Relaxed structures: Sb2Te3

In Sb2Te3, one Sb atom in 14 was replaced by B or Y. All runs used one cell of 35 atoms, in which the atoms and the lattice relaxed.

Sb2Te3 (R-3m), relaxed in HSE06+D3 (VASP):
{"group": "R-3m", "cell": {"a": 4.257, "c": 30.902}, "sites": [["Sb", "6c", 0, 0, 0.397], ["Te", "3a", 0, 0, 0], ["Te", "6c", 0, 0, 0.2153]]}

B substituting for Sb in Sb2Te3 (R-3m), 1 in 14, relaxed in HSE06+D3 (VASP):
{"group": "R3", "cell": {"a": 11.203, "c": 31.195}, "sites": [["B", "3a", 0, 0, 0.1329], ["Sb", "3a", 0, 0, 0.9669], ["Sb", "9b", 0.0342, 0.2409, 0.6326], ["Sb", "9b", 0.0373, 0.2354, 0.8443], ["Sb", "9b", 0.1381, 0.7095, 0.9724], ["Sb", "9b", 0.1542, 0.7319, 0.1764], ["Te", "3a", 0, 0, 0.3586], ["Te", "3a", 0, 0, 0.569], ["Te", "3a", 0, 0, 0.7895], ["Te", "9b", 0.0451, 0.2336, 0.2396], ["Te", "9b", 0.0477, 0.2394, 0.0223], ["Te", "9b", 0.0557, 0.2395, 0.4552], ["Te", "9b", 0.1433, 0.7151, 0.5714], ["Te", "9b", 0.1437, 0.7158, 0.3565], ["Te", "9b", 0.1659, 0.7091, 0.7903]]}

B substituting for Sb in Sb2Te3 (R-3m), 1 in 14, relaxed in rVV10 (our DFT code):
{"group": "R3", "cell": {"a": 11.53, "c": 31.025}, "sites": [["B", "3a", 0, 0, 0.131], ["Sb", "3a", 0, 0, 0.969], ["Sb", "9b", 0.0352, 0.2407, 0.6347], ["Sb", "9b", 0.0379, 0.2363, 0.8423], ["Sb", "9b", 0.1381, 0.7093, 0.9742], ["Sb", "9b", 0.1538, 0.7316, 0.1746], ["Te", "3a", 0, 0, 0.3624], ["Te", "3a", 0, 0, 0.5687], ["Te", "3a", 0, 0, 0.7857], ["Te", "9b", 0.0454, 0.2328, 0.2392], ["Te", "9b", 0.0476, 0.2398, 0.0257], ["Te", "9b", 0.0554, 0.2403, 0.4512], ["Te", "9b", 0.142, 0.7124, 0.3602], ["Te", "9b", 0.1431, 0.716, 0.5713], ["Te", "9b", 0.1681, 0.7087, 0.7876]]}

B substituting for Sb in Sb2Te3 (R-3m), 1 in 14, relaxed in r2SCAN+D3(BJ) (our DFT code):
{"group": "R3", "cell": {"a": 11.256, "c": 31.226}, "sites": [["B", "3a", 0, 0, 0.8676], ["Sb", "3a", 0, 0, 0.0325], ["Sb", "9b", 0.0426, 0.805, 0.6944], ["Sb", "9b", 0.064, 0.8197, 0.4903], ["Sb", "9b", 0.1281, 0.4257, 0.0335], ["Sb", "9b", 0.1353, 0.4303, 0.8226], ["Te", "3a", 0, 0, 0.2111], ["Te", "3a", 0, 0, 0.4309], ["Te", "3a", 0, 0, 0.6407], ["Te", "9b", 0.0425, 0.8327, 0.8771], ["Te", "9b", 0.0478, 0.8099, 0.3096], ["Te", "9b", 0.0485, 0.8093, 0.0952], ["Te", "9b", 0.1421, 0.4275, 0.6437], ["Te", "9b", 0.1458, 0.434, 0.4272], ["Te", "9b", 0.149, 0.427, 0.2121]]}

Y substituting for Sb in Sb2Te3 (R-3m), 1 in 14, relaxed in HSE06+D3 (VASP):
{"group": "R3", "cell": {"a": 11.279, "c": 31.048}, "sites": [["Sb", "3a", 0, 0, 0.5397], ["Sb", "9b", 0.0494, 0.2387, 0.4121], ["Sb", "9b", 0.052, 0.2371, 0.2067], ["Sb", "9b", 0.1399, 0.7111, 0.7453], ["Sb", "9b", 0.1442, 0.7162, 0.5397], ["Te", "3a", 0, 0, 0.1438], ["Te", "3a", 0, 0, 0.3588], ["Te", "3a", 0, 0, 0.9273], ["Te", "9b", 0.0453, 0.2371, 0.0251], ["Te", "9b", 0.0478, 0.2363, 0.809], ["Te", "9b", 0.048, 0.2382, 0.5939], ["Te", "9b", 0.1394, 0.7148, 0.3588], ["Te", "9b", 0.1427, 0.7131, 0.143], ["Te", "9b", 0.1442, 0.7158, 0.9267], ["Y", "3a", 0, 0, 0.7495]]}

Y substituting for Sb in Sb2Te3 (R-3m), 1 in 14, relaxed in rVV10 (our DFT code):
{"group": "R3", "cell": {"a": 11.62, "c": 30.821}, "sites": [["Sb", "3a", 0, 0, 0.3161], ["Sb", "9b", 0.0456, 0.8074, 0.7807], ["Sb", "9b", 0.0493, 0.8101, 0.9818], ["Sb", "9b", 0.1438, 0.4275, 0.1138], ["Sb", "9b", 0.1475, 0.4295, 0.3151], ["Te", "3a", 0, 0, 0.5022], ["Te", "3a", 0, 0, 0.7141], ["Te", "3a", 0, 0, 0.9259], ["Te", "9b", 0.0467, 0.8091, 0.3811], ["Te", "9b", 0.0473, 0.8103, 0.1679], ["Te", "9b", 0.049, 0.811, 0.5934], ["Te", "9b", 0.1421, 0.4292, 0.5026], ["Te", "9b", 0.1434, 0.4291, 0.9263], ["Te", "9b", 0.1453, 0.4315, 0.7151], ["Y", "3a", 0, 0, 0.1083]]}

Y substituting for Sb in Sb2Te3 (R-3m), 1 in 14, relaxed in r2SCAN+D3(BJ) (our DFT code):
{"group": "R3", "cell": {"a": 11.346, "c": 31.084}, "sites": [["Sb", "3a", 0, 0, 0.032], ["Sb", "9b", 0.045, 0.8073, 0.493], ["Sb", "9b", 0.0494, 0.8107, 0.6981], ["Sb", "9b", 0.144, 0.428, 0.8261], ["Sb", "9b", 0.1476, 0.4292, 0.0312], ["Te", "3a", 0, 0, 0.2131], ["Te", "3a", 0, 0, 0.4281], ["Te", "3a", 0, 0, 0.6434], ["Te", "9b", 0.0465, 0.8092, 0.0951], ["Te", "9b", 0.0481, 0.8068, 0.8796], ["Te", "9b", 0.049, 0.8107, 0.3108], ["Te", "9b", 0.1416, 0.4296, 0.2136], ["Te", "9b", 0.1435, 0.4288, 0.6437], ["Te", "9b", 0.1452, 0.431, 0.4292], ["Y", "3a", 0, 0, 0.8224]]}
